Relaxed structures: GeS

In a sheet of GeS, every Ge atom was replaced by Sn or Pb. Each began in the structure of GeS, and the atoms and the in-plane lattice relaxed within its symmetry.

A sheet of GeS, relaxed in r2SCAN (VASP):
4
Lattice="3.5333 0 0 0 4.6784 0 0 0 15.6803" pbc="T T F"
Ge 2.65 4.015 6.536
S 0.883 2.41 6.847
S 2.65 0.07 8.833
Ge 0.883 1.675 9.144

A sheet of GeS, relaxed in MS2 (GPAW):
4
Lattice="3.5404 0 0 0 4.5733 0 0 0 15.6803" pbc="T T F"
Ge 2.655 3.951 6.538
S 0.885 2.329 6.833
S 2.655 0.042 8.847
Ge 0.885 1.664 9.142

A sheet of SnS, relaxed in r2SCAN (VASP):
4
Lattice="3.9417 0 0 0 4.4975 0 0 0 15.7577" pbc="T T F"
Sn 2.956 3.953 6.41
S 0.985 2.223 6.824
S 2.956 4.471 8.933
Sn 0.985 1.705 9.348

A sheet of SnS, relaxed in MS2 (GPAW):
4
Lattice="3.9824 0 0 0 4.2723 0 0 0 15.7577" pbc="T T F"
Sn 2.987 3.819 6.411
S 0.996 2.048 6.81
S 2.987 4.184 8.948
Sn 0.996 1.683 9.347

A sheet of PbS, relaxed in r2SCAN (VASP):
4
Lattice="4.2168 0 0 0 4.2168 0 0 0 16.0509" pbc="T T F"
Pb 3.163 3.949 6.596
S 1.054 1.841 6.795
S 3.163 3.949 9.256
Pb 1.054 1.841 9.455

A sheet of PbS, relaxed in PBE (GPAW):
4
Lattice="4.2398 0 0 0 4.2398 0 0 0 16.0509" pbc="T T F"
Pb 3.18 3.971 6.615
S 1.06 1.851 6.751
S 3.18 3.971 9.3
Pb 1.06 1.851 9.436

A sheet of PbS, relaxed in MS2 (GPAW):
4
Lattice="4.191 0 0 0 4.191 0 0 0 16.0509" pbc="T T F"
Pb 3.143 3.925 6.613
S 1.048 1.83 6.776
S 3.143 3.925 9.275
Pb 1.048 1.83 9.437
